W4AlC3 (P63/mmc)

W4AlC3 was modelled from Nb4AlC3 (P63/mmc) by replacing Nb by W.

We optimised the atoms and lattice with plane-wave PBE in Quantum ESPRESSO, keeping the symmetry. For comparison we relaxed it with the machine-learned potential PET-OMAD-S.

Computing times, on virtual CPUs of a shared server
Method | k-points | One run
PBE (Quantum ESPRESSO) | 11×11×1 | 2 min on 6 CPUs
PET-OMAD-S | n/a | under 1 s on 1 CPU
One run is the wall time to compute the 16-atom cell from scratch, at fixed geometry with those k-points, plus any analysis of its bands, orbitals and charges, which differs between methods.

The density of states is a broadened average over interpolated bands, and can be 20% or more from the value at the Fermi level itself. The formation energy's elemental references include diamond-cubic C.

data_W4AlC3
_symmetry_space_group_name_H-M 'P63/mmc'
_symmetry_Int_Tables_number 194
_cell_length_a 3.113
_cell_length_b 3.113
_cell_length_c 23.331
_cell_angle_alpha 90
_cell_angle_beta 90
_cell_angle_gamma 120
loop_
_atom_site_label
_atom_site_fract_x
_atom_site_fract_y
_atom_site_fract_z
C1 0.6667 0.3333 0.1096
C2 0 0 0
Al1 0.3333 0.6667 0.25
W1 0 0 0.1547
W2 0.3333 0.6667 0.0565

Property | Method and value
Formation energy (eV/atom) | PBE gives 0.143, PET-OMAD-S gives 0.091
Volume per atom (Å³) | PBE gives 12.24, PET-OMAD-S gives 11.87
Bulk modulus (GPa) | PET-OMAD-S gives 242
Density of states within 0.4 eV of E_F (states/eV per atom) | PBE gives 0.56

It has no band gap in PBE, and the states at the Fermi level are mainly W d.

At 0 K, PET-OMAD-S finds it unstable, with imaginary vibration in a supercell of 64 atoms (down to 99i cm⁻¹). In PBE it is unstable against its elements.